Relaxed structures: RuMoCN

Hydrostatic pressure was applied to RuMoCN. The atoms and the lattice relaxed at each pressure.

RuMoCN (P-6m2), at 2 GPa, relaxed in PBEsol (VASP):
{"group": "P-6m2", "cell": {"a": 2.861, "c": 11.078}, "sites": [["C", "2g", 0, 0, 0.1204], ["Mo", "2i", "2/3", "1/3", 0.2487], ["N", "2h", "1/3", "2/3", 0.3677], ["Ru", "1e", "2/3", "1/3", 0], ["Ru", "1f", "2/3", "1/3", 0.5]]}

RuMoCN (P-6m2), at 4 GPa, relaxed in PBEsol (VASP):
{"group": "P-6m2", "cell": {"a": 2.854, "c": 11.062}, "sites": [["C", "2g", 0, 0, 0.1204], ["Mo", "2i", "2/3", "1/3", 0.2488], ["N", "2h", "1/3", "2/3", 0.368], ["Ru", "1e", "2/3", "1/3", 0], ["Ru", "1f", "2/3", "1/3", 0.5]]}

RuMoCN (P-6m2), at 6 GPa, relaxed in PBEsol (VASP):
{"group": "P-6m2", "cell": {"a": 2.849, "c": 11.048}, "sites": [["C", "2g", 0, 0, 0.1205], ["Mo", "2i", "2/3", "1/3", 0.2488], ["N", "2h", "1/3", "2/3", 0.3682], ["Ru", "1e", "2/3", "1/3", 0], ["Ru", "1f", "2/3", "1/3", 0.5]]}
